Relaxed structures: Ni3Fe

Biaxial strain was applied to Ni3Fe in the (001) plane. Positive strain is tensile. The atoms and the rest of the lattice relaxed, so that the only stress is the imposed one.

Ni3Fe (Pm-3m), -1% biaxial strain in the (001) plane, spin-polarized, relaxed in PBE (Quantum ESPRESSO):
{"group": "P4/mmm", "cell": {"a": 3.508, "c": 3.58}, "sites": [["Fe", "1a", 0, 0, 0], ["Ni", "1c", 0.5, 0.5, 0], ["Ni", "2e", 0, 0.5, 0.5]]}

Ni3Fe (Pm-3m), +1% biaxial strain in the (001) plane, spin-polarized, relaxed in PBE (Quantum ESPRESSO):
{"group": "P4/mmm", "cell": {"a": 3.579, "c": 3.5}, "sites": [["Fe", "1a", 0, 0, 0], ["Ni", "1c", 0.5, 0.5, 0], ["Ni", "2e", 0, 0.5, 0.5]]}

Ni3Fe (Pm-3m), +2% biaxial strain in the (001) plane, spin-polarized, relaxed in PBE (Quantum ESPRESSO):
{"group": "P4/mmm", "cell": {"a": 3.615, "c": 3.459}, "sites": [["Fe", "1a", 0, 0, 0], ["Ni", "1c", 0.5, 0.5, 0], ["Ni", "2e", 0, 0.5, 0.5]]}

Ni3Fe (Pm-3m), +2% biaxial strain in the (001) plane, other dimensions held, spin-polarized, relaxed in PBE (Quantum ESPRESSO):
{"group": "P4/mmm", "cell": {"a": 3.615, "c": 3.544}, "sites": [["Fe", "1a", 0, 0, 0], ["Ni", "1c", 0.5, 0.5, 0], ["Ni", "2e", 0, 0.5, 0.5]]}
